Trigonal In4P3Sb from first principles

The starting structure is that of InP (F-43m), with 1/4 of the P replaced by Sb in one ordered arrangement.

Method
The DFT code relaxed the cell in PBEsol, with the DFT code's soft PAW datasets, plane waves to 420 eV, Gaussian smearing of 0.1 eV. A copy was also relaxed with the machine-learned potential PET-OMAD-S and r2SCAN.

Computing times, on virtual CPUs of a shared Intel Xeon (Granite Rapids) server
Method | k-points | One run
PBEsol | 6×6×6 | 70 s on 1 CPU
r2SCAN | 6×6×6 | 76 s on 1 CPU
HSE06+D4 | 4×4×4 | 4.1 min on 2 CPUs
PET-OMAD-S | n/a | under 1 s on 1 CPU
One run is the wall time to compute the 8-atom cell from scratch, at fixed geometry with those k-points, plus any analysis of its bands, orbitals and charges, which differs between methods.

The formation energy's elemental references include orthorhombic P. The hardness isn't simulated, but is estimated as 0.151 times the shear modulus, by Teter's empirical rule. In tests on known covalent crystals, that was typically within 20% of the measured hardness, and at times 50% off. It leaves out the hardening of real samples by alloying, dopants and other defects.

Structure
data_In4P3Sb
_symmetry_space_group_name_H-M 'R3m'
_symmetry_Int_Tables_number 160
_cell_length_a 4.264
_cell_length_b 4.264
_cell_length_c 41.983
_cell_angle_alpha 90
_cell_angle_beta 90
_cell_angle_gamma 120
loop_
_atom_site_label
_atom_site_fract_x
_atom_site_fract_y
_atom_site_fract_z
P1 0 0 0.191
P2 0 0 0.9373
P3 0 0 0.6836
In1 0 0 0.9981
In2 0 0 0.7439
In3 0 0 0.5056
In4 0 0 0.2519
Sb1 0 0 0.4386

Properties
Method | Formation energy (eV/atom) | Volume per atom (Å³) | Bulk modulus (GPa) | Vickers hardness estimate (GPa)
PBEsol | −0.131 | 27.55 | 58 | 3.6
PET-OMAD-S | −0.134 | 27.46 | 56 | 3.4
r2SCAN | −0.295 | 27.98 | 59 | n/a

It has no band gap in PBEsol.

Experiment
The measured band gap is 0.834 eV at 10 K (quoted by Talwar et al., 2023; on samples of about this composition whose sites are disordered), while HSE06+D4 gives 0.00 eV.

Stability
At 0 K, PBEsol finds no imaginary vibration at the zone centre.